Relaxed structures: NiTeS2

One point defect at a time was put into NiTeS2: S vacancy; Te vacancy. The perfect cell has 28 atoms. Its lattice was held, and the atoms relaxed.

NiTeS2 (R-3m), relaxed in PBEsol:
{"group": "R-3m", "cell": {"a": 3.412, "c": 22.708}, "sites": [["Ni", "3a", 0, 0, 0], ["S", "6c", 0, 0, 0.3838], ["Te", "3b", 0, 0, 0.5]]}

NiTeS2 (R-3m), relaxed in r2SCAN+SOC:
{"group": "R-3m", "cell": {"a": 3.455, "c": 22.902}, "sites": [["Ni", "3a", 0, 0, 0], ["S", "6c", 0, 0, 0.3843], ["Te", "3b", 0, 0, 0.5]]}

A neutral S vacancy in NiTeS2 (R-3m), 28-atom cell, relaxed in r2SCAN:
{"group": "R3", "cell": {"a": 9.137, "c": 22.869}, "sites": [["Ni", "3a", 0, 0, 0.4292], ["Ni", "9b", 0.0393, 0.8042, 0.0908], ["Ni", "9b", 0.1379, 0.4297, 0.4333], ["S", "3a", 0, 0, 0.0307], ["S", "9b", 0.0413, 0.822, 0.7208], ["S", "9b", 0.0645, 0.8219, 0.4819], ["S", "9b", 0.1481, 0.4379, 0.8064], ["S", "9b", 0.165, 0.4284, 0.0408], ["Te", "3a", 0, 0, 0.9259], ["Te", "9b", 0.0885, 0.857, 0.5905], ["Te", "9b", 0.2084, 0.776, 0.9362]]}

A neutral S vacancy in NiTeS2 (R-3m), 28-atom cell, relaxed in PBEsol:
{"group": "R3", "cell": {"a": 9.027, "c": 22.708}, "sites": [["Ni", "3a", 0, 0, 0.4293], ["Ni", "9b", 0.0425, 0.8065, 0.0918], ["Ni", "9b", 0.1371, 0.4258, 0.4306], ["S", "3a", 0, 0, 0.0356], ["S", "9b", 0.0424, 0.8203, 0.7192], ["S", "9b", 0.0586, 0.8162, 0.4802], ["S", "9b", 0.1468, 0.4342, 0.8076], ["S", "9b", 0.1582, 0.4292, 0.0425], ["Te", "3a", 0, 0, 0.9261], ["Te", "9b", 0.088, 0.8563, 0.5932], ["Te", "9b", 0.2123, 0.43, 0.9337]]}

A neutral S vacancy in NiTeS2 (R-3m), 28-atom cell, relaxed in r2SCAN+SOC:
{"group": "R3", "cell": {"a": 9.142, "c": 22.902}, "sites": [["Ni", "3a", 0, 0, 0.8577], ["Ni", "9b", 0.0392, 0.8043, 0.5194], ["Ni", "9b", 0.1377, 0.4293, 0.8617], ["S", "3a", 0, 0, 0.4595], ["S", "9b", 0.0413, 0.822, 0.1495], ["S", "9b", 0.0641, 0.8215, 0.9102], ["S", "9b", 0.148, 0.4379, 0.235], ["S", "9b", 0.1648, 0.4283, 0.4695], ["Te", "3a", 0, 0, 0.3541], ["Te", "9b", 0.0888, 0.8574, 0.0191], ["Te", "9b", 0.2087, 0.7764, 0.3648]]}

A neutral Te vacancy in NiTeS2 (R-3m), 28-atom cell, relaxed in r2SCAN:
{"group": "R-3", "cell": {"a": 9.137, "c": 22.869}, "sites": [["Ni", "3b", 0, 0, 0.5], ["Ni", "18f", 0.0506, 0.815, 0.1675], ["S", "6c", 0, 0, 0.1176], ["S", "18f", 0.0405, 0.8033, 0.5502], ["S", "18f", 0.0483, 0.802, 0.7824], ["Te", "18f", 0.025, 0.77, 0.6667]]}

A neutral Te vacancy in NiTeS2 (R-3m), 28-atom cell, relaxed in PBEsol:
{"group": "R-3", "cell": {"a": 9.027, "c": 22.708}, "sites": [["Ni", "3b", 0, 0, 0.5], ["Ni", "18f", 0.0495, 0.814, 0.1676], ["S", "6c", 0, 0, 0.1178], ["S", "18f", 0.0432, 0.805, 0.5497], ["S", "18f", 0.0486, 0.8033, 0.783], ["Te", "18f", 0.03, 0.7742, 0.6665]]}

A neutral Te vacancy in NiTeS2 (R-3m), 28-atom cell, relaxed in r2SCAN+SOC:
{"group": "R-3", "cell": {"a": 9.142, "c": 22.902}, "sites": [["Ni", "3b", 0, 0, 0.5], ["Ni", "18f", 0.0504, 0.8149, 0.1675], ["S", "6c", 0, 0, 0.1177], ["S", "18f", 0.0408, 0.8034, 0.55], ["S", "18f", 0.0483, 0.8023, 0.7824], ["Te", "18f", 0.0259, 0.7704, 0.6667]]}
